Sc8ZrN6 (R-3)

The starting structure is a calculated one from the Alexandria database (agm006059168).

Structure relaxed by r2SCAN in our DFT code. Also run on that structure: the hybrid HSEsol (our DFT code). Relaxed separately: PBEsol (our DFT code) and the machine-learned potential SevenNet-l3i5.

Computing times, on virtual CPUs of a shared AMD EPYC server
Method | k-points | One run
r2SCAN (our DFT code) | 7×7×7 | 79 s on 2 CPUs
r2SCAN (VASP) | 7×7×7 | not given
PBEsol (our DFT code) | 7×7×7 | 67 s on 2 CPUs
OFR2 (VASP) | 7×7×7 | not given
r2SCAN+SOC (our DFT code) | 7×7×7 | 2.9 min on 4 CPUs
HSEsol (our DFT code) | 7×7×7 | 2.3 min on 12 CPUs
HSE06 (our DFT code) | 7×7×7 | 93 s on 12 CPUs
SevenNet-l3i5 | n/a | under 1 s on 1 CPU
One run is the wall time to compute the 15-atom cell from scratch, at fixed geometry with those k-points, plus any analysis of its bands, orbitals and charges, which differs between methods.

HSEsol tends to make a metal's bands too wide and its moments too large, so a GGA is often nearer to measurement. HSEsol is HSE06's screened hybrid on PBEsol in place of PBE. The density of states is a broadened average over interpolated bands, and can be 20% or more from the value at the Fermi level itself.

data_Sc8ZrN6
_symmetry_space_group_name_H-M 'R-3'
_symmetry_Int_Tables_number 148
_cell_length_a 5.575
_cell_length_b 5.575
_cell_length_c 23.781
_cell_angle_alpha 90
_cell_angle_beta 90
_cell_angle_gamma 120
loop_
_atom_site_label
_atom_site_fract_x
_atom_site_fract_y
_atom_site_fract_z
N1 0.0005 0.3334 0.2768
Sc1 0 0 0.3334
Sc2 0.3358 0.0002 0.1047
Zr1 0 0 0

Property | r2SCAN | PBEsol | SevenNet-l3i5 | HSEsol
Formation energy (eV/atom) | −1.754 | −1.697 | −1.599 | n/a
Bulk modulus (GPa) | n/a | 133 | 138 | n/a
Density of states within 0.4 eV of E_F (states/eV per atom) | 0.36 | 0.36 | n/a | 0.27
Shear modulus (GPa) | n/a | 79 | 56 | n/a

At 0 K, PBEsol finds no imaginary vibration at the zone centre.